Relaxed structures: In4N2PAs

In In4N2PAs, one P atom in 4 was replaced by Si or S. All runs used one cell of 32 atoms, in which the atoms and the lattice relaxed.

Si substituting for P in In4N2PAs (P-42m), 1 in 4, spin-polarized, relaxed in r2SCAN (VASP):
{"group": "I-42m", "cell": {"a": 10.941, "c": 11.17}, "sites": [["As", "8i", 0.2478, 0.2478, 0.0006], ["In", "8i", 0.1221, 0.1221, 0.8473], ["In", "8i", 0.1247, 0.1247, 0.3529], ["In", "16j", 0.1215, 0.3764, 0.1468], ["N", "16j", 0.0001, 0.2518, 0.2527], ["P", "2b", 0, 0, 0.5], ["P", "4c", 0, 0.5, 0], ["Si", "2a", 0, 0, 0]]}

Si substituting for P in In4N2PAs (P-42m), 1 in 4, spin-polarized, relaxed in PBEsol (VASP):
{"group": "I-42m", "cell": {"a": 10.872, "c": 11.194}, "sites": [["As", "8i", 0.2457, 0.2457, 0.0008], ["In", "8i", 0.1213, 0.1213, 0.8448], ["In", "8i", 0.1255, 0.1255, 0.354], ["In", "16j", 0.121, 0.3762, 0.1471], ["N", "16j", 0.0002, 0.2518, 0.2536], ["P", "2b", 0, 0, 0.5], ["P", "4c", 0, 0.5, 0], ["Si", "2a", 0, 0, 0]]}

S substituting for P in In4N2PAs (P-42m), 1 in 4, relaxed in r2SCAN (VASP):
{"group": "I-42m", "cell": {"a": 10.981, "c": 11.059}, "sites": [["As", "8i", 0.2463, 0.2463, 0.0007], ["In", "8i", 0.1247, 0.1247, 0.355], ["In", "8i", 0.1249, 0.1249, 0.8447], ["In", "16j", 0.1219, 0.3767, 0.1478], ["N", "16j", 0.0006, 0.2492, 0.2514], ["P", "2b", 0, 0, 0.5], ["P", "4c", 0, 0.5, 0], ["S", "2a", 0, 0, 0]]}

S substituting for P in In4N2PAs (P-42m), 1 in 4, relaxed in PBEsol (VASP):
{"group": "I-42m", "cell": {"a": 10.932, "c": 11.036}, "sites": [["As", "8i", 0.2462, 0.2462, 0.0009], ["In", "8i", 0.1247, 0.1247, 0.8446], ["In", "8i", 0.1247, 0.1247, 0.355], ["In", "16j", 0.1218, 0.3769, 0.1481], ["N", "16j", 0.0007, 0.2493, 0.2515], ["P", "2b", 0, 0, 0.5], ["P", "4c", 0, 0.5, 0], ["S", "2a", 0, 0, 0]]}
